Relaxed structures: BaMnO3

In BaMnO3, every Mn atom was replaced by Ti, Sn or Re. Each began in the structure of BaMnO3, and the atoms and the lattice relaxed within its symmetry.

BaTiO3 (P63/mmc), unstable to distortion according to a learned potential, relaxed in PBE (Quantum ESPRESSO):
{"group": "P6_3/mmc", "cell": {"a": 5.841, "c": 5.092}, "sites": [["Ba", "2d", "1/3", "2/3", 0.75], ["O", "6h", 0.1496, 0.2991, 0.25], ["Ti", "2a", 0, 0, 0]]}

BaSnO3 (P63/mmc), unstable to distortion according to a learned potential, relaxed in PBE (Quantum ESPRESSO):
{"group": "P6_3/mmc", "cell": {"a": 5.97, "c": 5.509}, "sites": [["Ba", "2d", "1/3", "2/3", 0.75], ["O", "6h", 0.1555, 0.3109, 0.25], ["Sn", "2a", 0, 0, 0]]}

BaReO3 (P63/mmc), unstable to distortion according to a learned potential, relaxed in PBE (Quantum ESPRESSO):
{"group": "P6_3/mmc", "cell": {"a": 5.772, "c": 5.351}, "sites": [["Ba", "2d", "1/3", "2/3", 0.75], ["O", "6h", 0.1518, 0.3037, 0.25], ["Re", "2a", 0, 0, 0]]}

BaTiO3 (P63/mmc), held on the lattice of BaMnO3, relaxed in PBE (Quantum ESPRESSO):
{"group": "P6_3/mmc", "cell": {"a": 5.753, "c": 4.922}, "sites": [["Ba", "2d", "1/3", "2/3", 0.75], ["O", "6h", 0.1529, 0.3058, 0.25], ["Ti", "2a", 0, 0, 0]]}
